Relaxed structures: BaSrAgSb

In BaSrAgSb, one Sb atom in 8 was replaced by Ge, Pb or Bi. All runs used one cell of 32 atoms, in which the atoms and the lattice relaxed.

BaSrAgSb (F-43m), relaxed in r2SCAN+SOC (our DFT code):
{"group": "F-43m", "cell": {"a": 8.139}, "sites": [["Ag", "4d", 0.25, 0.25, 0.75], ["Ba", "4a", 0, 0, 0], ["Sb", "4c", 0.25, 0.25, 0.25], ["Sr", "4b", 0, 0, 0.5]]}

BaSrAgSb (F-43m), relaxed in TM (VASP):
{"group": "F-43m", "cell": {"a": 8.043}, "sites": [["Ag", "4d", 0.25, 0.25, 0.75], ["Ba", "4a", 0, 0, 0], ["Sb", "4c", 0.25, 0.25, 0.25], ["Sr", "4b", 0, 0, 0.5]]}

BaSrAgSb (F-43m), relaxed in B3LYP (VASP):
{"group": "F-43m", "cell": {"a": 8.278}, "sites": [["Ag", "4d", 0.25, 0.25, 0.75], ["Ba", "4a", 0, 0, 0], ["Sb", "4c", 0.25, 0.25, 0.25], ["Sr", "4b", 0, 0, 0.5]]}

Ge substituting for Sb in BaSrAgSb (F-43m), 1 in 8, relaxed in r2SCAN (our DFT code):
{"group": "F-43m", "cell": {"a": 16.21}, "sites": [["Ag", "4c", 0.25, 0.25, 0.25], ["Ag", "4d", 0.25, 0.25, 0.75], ["Ag", "24f", 0, 0, 0.2476], ["Ba", "16e", 0.1221, 0.1221, 0.1221], ["Ba", "16e", 0.1252, 0.1252, 0.6252], ["Ge", "4a", 0, 0, 0], ["Sb", "4b", 0, 0, 0.5], ["Sb", "24g", 0.0005, 0.25, 0.25], ["Sr", "16e", 0.1231, 0.1231, 0.8769], ["Sr", "16e", 0.1259, 0.1259, 0.3741]]}

Ge substituting for Sb in BaSrAgSb (F-43m), 1 in 8, relaxed in PBEsol (our DFT code):
{"group": "F-43m", "cell": {"a": 15.931}, "sites": [["Ag", "4c", 0.25, 0.25, 0.25], ["Ag", "4d", 0.25, 0.25, 0.75], ["Ag", "24f", 0, 0, 0.2481], ["Ba", "16e", 0.1222, 0.1222, 0.1222], ["Ba", "16e", 0.1252, 0.1252, 0.6252], ["Ge", "4a", 0, 0, 0], ["Sb", "4b", 0, 0, 0.5], ["Sb", "24g", 0.0005, 0.25, 0.25], ["Sr", "16e", 0.1232, 0.1232, 0.8768], ["Sr", "16e", 0.1258, 0.1258, 0.3742]]}

Ge substituting for Sb in BaSrAgSb (F-43m), 1 in 8, relaxed in r2SCAN+SOC (our DFT code):
{"group": "F-43m", "cell": {"a": 16.206}, "sites": [["Ag", "4c", 0.25, 0.25, 0.25], ["Ag", "4d", 0.25, 0.25, 0.75], ["Ag", "24f", 0, 0, 0.2476], ["Ba", "16e", 0.1221, 0.1221, 0.1221], ["Ba", "16e", 0.1252, 0.1252, 0.6252], ["Ge", "4a", 0, 0, 0], ["Sb", "4b", 0, 0, 0.5], ["Sb", "24g", 0.0005, 0.25, 0.25], ["Sr", "16e", 0.123, 0.123, 0.877], ["Sr", "16e", 0.1259, 0.1259, 0.3741]]}

Ge substituting for Sb in BaSrAgSb (F-43m), 1 in 8, relaxed in TM (VASP):
{"group": "F-43m", "cell": {"a": 16.013}, "sites": [["Ag", "4c", 0.25, 0.25, 0.25], ["Ag", "4d", 0.25, 0.25, 0.75], ["Ag", "24f", 0, 0, 0.2489], ["Ba", "16e", 0.1221, 0.1221, 0.1221], ["Ba", "16e", 0.1253, 0.1253, 0.6253], ["Ge", "4a", 0, 0, 0], ["Sb", "4b", 0, 0, 0.5], ["Sb", "24g", 0.0005, 0.25, 0.25], ["Sr", "16e", 0.1231, 0.1231, 0.8769], ["Sr", "16e", 0.1258, 0.1258, 0.3742]]}

Pb substituting for Sb in BaSrAgSb (F-43m), 1 in 8, relaxed in r2SCAN (our DFT code):
{"group": "F-43m", "cell": {"a": 16.283}, "sites": [["Ag", "4c", 0.25, 0.25, 0.25], ["Ag", "4d", 0.25, 0.25, 0.75], ["Ag", "24f", 0, 0, 0.2425], ["Ba", "16e", 0.1242, 0.1242, 0.6242], ["Ba", "16e", 0.1257, 0.1257, 0.1257], ["Pb", "4a", 0, 0, 0], ["Sb", "4b", 0, 0, 0.5], ["Sb", "24g", 0, 0.25, 0.25], ["Sr", "16e", 0.1247, 0.1247, 0.3753], ["Sr", "16e", 0.1264, 0.1264, 0.8736]]}

Pb substituting for Sb in BaSrAgSb (F-43m), 1 in 8, relaxed in PBEsol (our DFT code):
{"group": "F-43m", "cell": {"a": 16.003}, "sites": [["Ag", "4c", 0.25, 0.25, 0.25], ["Ag", "4d", 0.25, 0.25, 0.75], ["Ag", "24f", 0, 0, 0.2425], ["Ba", "16e", 0.1243, 0.1243, 0.6243], ["Ba", "16e", 0.126, 0.126, 0.126], ["Pb", "4a", 0, 0, 0], ["Sb", "4b", 0, 0, 0.5], ["Sb", "24g", 0.0001, 0.25, 0.25], ["Sr", "16e", 0.1248, 0.1248, 0.3752], ["Sr", "16e", 0.1266, 0.1266, 0.8734]]}

Pb substituting for Sb in BaSrAgSb (F-43m), 1 in 8, relaxed in r2SCAN+SOC (our DFT code):
{"group": "F-43m", "cell": {"a": 16.277}, "sites": [["Ag", "4c", 0.25, 0.25, 0.25], ["Ag", "4d", 0.25, 0.25, 0.75], ["Ag", "24f", 0, 0, 0.243], ["Ba", "16e", 0.1244, 0.1244, 0.6244], ["Ba", "16e", 0.1257, 0.1257, 0.1257], ["Pb", "4a", 0, 0, 0], ["Sb", "4b", 0, 0, 0.5], ["Sb", "24g", 0.0001, 0.25, 0.25], ["Sr", "16e", 0.1248, 0.1248, 0.3752], ["Sr", "16e", 0.1264, 0.1264, 0.8736]]}

Pb substituting for Sb in BaSrAgSb (F-43m), 1 in 8, relaxed in TM (VASP):
{"group": "F-43m", "cell": {"a": 16.088}, "sites": [["Ag", "4c", 0.25, 0.25, 0.25], ["Ag", "4d", 0.25, 0.25, 0.75], ["Ag", "24f", 0, 0, 0.2429], ["Ba", "16e", 0.1242, 0.1242, 0.6242], ["Ba", "16e", 0.1259, 0.1259, 0.1259], ["Pb", "4a", 0, 0, 0], ["Sb", "4b", 0, 0, 0.5], ["Sb", "24g", 0.0001, 0.25, 0.25], ["Sr", "16e", 0.1247, 0.1247, 0.3753], ["Sr", "16e", 0.1266, 0.1266, 0.8734]]}

Bi substituting for Sb in BaSrAgSb (F-43m), 1 in 8, relaxed in r2SCAN (our DFT code):
{"group": "F-43m", "cell": {"a": 16.305}, "sites": [["Ag", "4c", 0.25, 0.25, 0.25], ["Ag", "4d", 0.25, 0.25, 0.75], ["Ag", "24f", 0, 0, 0.2486], ["Ba", "16e", 0.1245, 0.1245, 0.6245], ["Ba", "16e", 0.1259, 0.1259, 0.1259], ["Bi", "4a", 0, 0, 0], ["Sb", "4b", 0, 0, 0.5], ["Sb", "24g", 0.0001, 0.25, 0.75], ["Sr", "16e", 0.1246, 0.1246, 0.3754], ["Sr", "16e", 0.1263, 0.1263, 0.8737]]}

Bi substituting for Sb in BaSrAgSb (F-43m), 1 in 8, relaxed in PBEsol (our DFT code):
{"group": "F-43m", "cell": {"a": 16.026}, "sites": [["Ag", "4c", 0.25, 0.25, 0.25], ["Ag", "4d", 0.25, 0.25, 0.75], ["Ag", "24f", 0, 0, 0.2484], ["Ba", "16e", 0.1246, 0.1246, 0.6246], ["Ba", "16e", 0.126, 0.126, 0.126], ["Bi", "4a", 0, 0, 0], ["Sb", "4b", 0, 0, 0.5], ["Sb", "24g", 0.0001, 0.25, 0.75], ["Sr", "16e", 0.1246, 0.1246, 0.3754], ["Sr", "16e", 0.1263, 0.1263, 0.8737]]}

Bi substituting for Sb in BaSrAgSb (F-43m), 1 in 8, relaxed in r2SCAN+SOC (our DFT code):
{"group": "F-43m", "cell": {"a": 16.3}, "sites": [["Ag", "4c", 0.25, 0.25, 0.25], ["Ag", "4d", 0.25, 0.25, 0.75], ["Ag", "24f", 0, 0, 0.2485], ["Ba", "16e", 0.1245, 0.1245, 0.6245], ["Ba", "16e", 0.1259, 0.1259, 0.1259], ["Bi", "4a", 0, 0, 0], ["Sb", "4b", 0, 0, 0.5], ["Sb", "24g", 0.0001, 0.25, 0.75], ["Sr", "16e", 0.1247, 0.1247, 0.3753], ["Sr", "16e", 0.1263, 0.1263, 0.8737]]}

Bi substituting for Sb in BaSrAgSb (F-43m), 1 in 8, relaxed in TM (VASP):
{"group": "F-43m", "cell": {"a": 16.11}, "sites": [["Ag", "4c", 0.25, 0.25, 0.25], ["Ag", "4d", 0.25, 0.25, 0.75], ["Ag", "24f", 0, 0, 0.2482], ["Ba", "16e", 0.1246, 0.1246, 0.6246], ["Ba", "16e", 0.1261, 0.1261, 0.1261], ["Bi", "4a", 0, 0, 0], ["Sb", "4b", 0, 0, 0.5], ["Sb", "24g", 0.0001, 0.25, 0.75], ["Sr", "16e", 0.1246, 0.1246, 0.3754], ["Sr", "16e", 0.1263, 0.1263, 0.8737]]}

Bi substituting for Sb in BaSrAgSb (F-43m), 1 in 8, relaxed in B3LYP (VASP):
{"group": "F-43m", "cell": {"a": 16.58}, "sites": [["Ag", "4c", 0.25, 0.25, 0.25], ["Ag", "4d", 0.25, 0.25, 0.75], ["Ag", "24f", 0, 0, 0.2491], ["Ba", "16e", 0.1246, 0.1246, 0.6246], ["Ba", "16e", 0.1259, 0.1259, 0.1259], ["Bi", "4a", 0, 0, 0], ["Sb", "4b", 0, 0, 0.5], ["Sb", "24g", 0.0001, 0.25, 0.75], ["Sr", "16e", 0.1246, 0.1246, 0.3754], ["Sr", "16e", 0.1261, 0.1261, 0.8739]]}

Bi substituting for Sb in BaSrAgSb (F-43m), 1 in 8, relaxed in HSE06 (VASP):
{"group": "F-43m", "cell": {"a": 16.337}, "sites": [["Ag", "4c", 0.25, 0.25, 0.25], ["Ag", "4d", 0.25, 0.25, 0.75], ["Ag", "24f", 0, 0, 0.2487], ["Ba", "16e", 0.1246, 0.1246, 0.6246], ["Ba", "16e", 0.126, 0.126, 0.126], ["Bi", "4a", 0, 0, 0], ["Sb", "4b", 0, 0, 0.5], ["Sb", "24g", 0.0001, 0.25, 0.75], ["Sr", "16e", 0.1246, 0.1246, 0.3754], ["Sr", "16e", 0.1262, 0.1262, 0.8738]]}
